Relaxed structures: AlB2N3

In AlB2N3, a fraction x of the B atoms was replaced by Ga. Every composition used one cell of 24 atoms with 8 of these sites, and the atoms and the lattice relaxed.

AlGaBN3 (Pm), relaxed in PBEsol:
{"group": "Pm", "cell": {"a": 5.17, "b": 2.928, "c": 7.198, "beta": 91.54}, "sites": [["Al", "1a", 0.6641, 0, 0.6666], ["Al", "1b", 0.1624, 0.5, 0.663], ["B", "1a", 0.0056, 0, 0.0053], ["B", "1a", 0.3226, 0, 0.3352], ["Ga", "1b", 0.4975, 0.5, 0.0117], ["Ga", "1b", 0.8375, 0.5, 0.3209], ["N", "1a", 0.0397, 0, 0.2268], ["N", "1a", 0.3257, 0, 0.5589], ["N", "1a", 0.7112, 0, 0.9315], ["N", "1b", 0.1405, 0.5, 0.9248], ["N", "1b", 0.4632, 0.5, 0.2733], ["N", "1b", 0.83, 0.5, 0.5819]]}
